Relaxed structures: Sr3Pd4Sb4

One point defect at a time was put into Sr3Pd4Sb4: Pd vacancy (3-fold site); Pd interstitial. The perfect cell has 33 atoms. Its lattice was held, and the atoms relaxed.

A neutral Pd vacancy (3-fold site) in Sr3Pd4Sb4 (Immm), 33-atom cell, relaxed in r2SCAN:
32
Lattice="-4.5857 4.641 0 9.1714 4.641 0 2.2928 -2.3205 -13.2027" pbc="T T T"
Sr -2.293 2.32 -13.169
Sr 2.272 2.343 -13.196
Sr 6.899 2.298 -13.196
Sb 0 0 -11.718
Sb 4.574 0.11 -11.728
Sb 4.597 4.531 -11.728
Pd 9.159 2.268 -10.618
Pd 0.012 2.373 -10.618
Sr 2.287 -0.025 -9.204
Sr 2.293 4.641 -9.21
Sr 6.885 4.666 -9.204
Sb 0.002 2.31 -7.992
Sb 4.586 2.32 -8.027
Sb 4.584 6.972 -7.992
Pd 0 0 -6.589
Pd -2.293 2.32 -6.606
Pd 2.297 2.315 -6.627
Pd 6.874 2.326 -6.627
Pd 4.588 4.628 -6.614
Pd -0.002 4.654 -6.614
Sb 2.293 4.641 -5.251
Sb 2.297 0 -5.221
Sb 6.874 4.641 -5.221
Sr 0.003 2.329 -3.982
Sr 4.586 2.32 -3.98
Sr 4.583 6.953 -3.982
Pd -2.292 4.64 -2.606
Pd 2.293 4.641 -2.644
Pd 6.877 4.642 -2.606
Sb -2.293 2.32 -1.427
Sb 2.282 2.327 -1.423
Sb 2.304 6.955 -1.423

A neutral Pd vacancy (3-fold site) in Sr3Pd4Sb4 (Immm), 33-atom cell, relaxed in PBEsol:
32
Lattice="-4.5197 4.6003 0 9.0395 4.6003 0 2.2599 -2.3001 -13.1121" pbc="T T T"
Sr -2.26 2.3 -13.067
Sr 2.228 2.334 -13.103
Sr 6.811 2.266 -13.103
Sb 0 0 -11.632
Sb 4.495 0.149 -11.619
Sb 4.544 4.451 -11.619
Pd 9.034 2.235 -10.552
Pd 0.006 2.365 -10.552
Sr 2.236 -0.038 -9.125
Sr 2.26 4.6 -9.144
Sr 6.804 4.638 -9.125
Sb 4.52 2.3 -8.08
Sb 0.01 2.305 -7.932
Sb 4.51 6.896 -7.932
Pd 0 0 -6.552
Pd 2.303 2.294 -6.594
Pd 6.736 2.306 -6.594
Pd 4.524 4.547 -6.593
Pd -0.005 4.654 -6.593
Pd -2.26 2.3 -6.541
Sb 2.267 0.007 -5.175
Sb 2.26 4.6 -5.218
Sb 6.772 4.594 -5.175
Sr 0.006 2.312 -3.967
Sr 4.514 6.889 -3.967
Sr 4.52 2.3 -3.947
Pd -2.262 4.605 -2.575
Pd 2.26 4.6 -2.625
Pd 6.781 4.596 -2.575
Sb -2.26 2.3 -1.413
Sb 2.235 2.313 -1.399
Sb 2.285 6.888 -1.399

A neutral Pd interstitial in Sr3Pd4Sb4 (Immm), 33-atom cell, relaxed in r2SCAN:
34
Lattice="-4.5857 4.641 0 9.1714 4.641 0 2.2928 -2.3205 -13.2027" pbc="T T T"
Sb 0 0 -11.721
Sb 4.648 -0.024 -11.731
Sb 4.523 4.665 -11.731
Pd -0.014 2.313 -10.58
Pd 4.586 2.32 -10.61
Pd 9.185 2.328 -10.58
Sr 2.316 -0.008 -9.199
Sr 2.293 4.641 -9.195
Sr 6.856 4.649 -9.199
Sb 0.007 2.314 -7.985
Sb 4.586 2.32 -8.006
Sb 4.579 6.968 -7.985
Pd 0 0 -6.609
Pd -2.293 2.32 -6.632
Pd 2.304 2.323 -6.622
Pd 6.868 2.318 -6.622
Pd 0.01 4.645 -6.618
Pd 4.576 4.637 -6.618
Sb 2.299 -0.007 -5.255
Sb 6.872 4.648 -5.255
Sb 2.293 4.641 -5.236
Sr 0.02 2.313 -4.043
Sr 4.586 2.32 -4.041
Sr 4.566 6.969 -4.043
Pd -2.309 4.631 -2.661
Pd 6.895 4.651 -2.661
Pd 2.293 4.641 -2.634
Sb -2.293 2.32 -1.515
Sb 2.343 2.296 -1.515
Sb 2.243 6.986 -1.515
Sr 0 0 -0.018
Pd 4.586 2.32 -0.037
Sr 0.022 4.201 -0.013
Sr 4.564 5.081 -0.013

A neutral Pd interstitial in Sr3Pd4Sb4 (Immm), 33-atom cell, relaxed in PBEsol:
34
Lattice="-4.5197 4.6003 0 9.0395 4.6003 0 2.2599 -2.3001 -13.1121" pbc="T T T"
Sr 2.28 1.874 -13.062
Sr 6.76 2.727 -13.062
Sb 4.641 -0.022 -11.678
Sb 4.399 4.622 -11.678
Sb 0 0 -11.62
Pd 4.52 2.3 -10.558
Pd -0.003 2.305 -10.511
Pd 9.042 2.295 -10.511
Sr 2.297 -0.011 -9.139
Sr 2.26 4.6 -9.108
Sr 6.742 4.612 -9.139
Sb 4.52 2.3 -7.972
Sb 0.012 2.296 -7.933
Sb 4.507 6.905 -7.933
Pd 0 0 -6.576
Pd -2.26 2.3 -6.576
Pd 2.28 2.305 -6.562
Pd 6.759 2.296 -6.562
Pd 0.011 4.614 -6.578
Pd 4.509 4.586 -6.578
Sb 2.266 0 -5.208
Sb 2.26 4.6 -5.185
Sb 6.774 4.601 -5.208
Sr -0.005 2.293 -4.02
Sr 4.52 2.3 -3.974
Sr 4.525 6.908 -4.02
Pd -2.291 4.575 -2.635
Pd 2.26 4.6 -2.606
Pd 6.811 4.626 -2.635
Sb -2.26 2.3 -1.47
Sb 2.223 2.27 -1.522
Sb 2.296 6.93 -1.522
Pd 4.52 2.3 -0.217
Sr 0 0 0
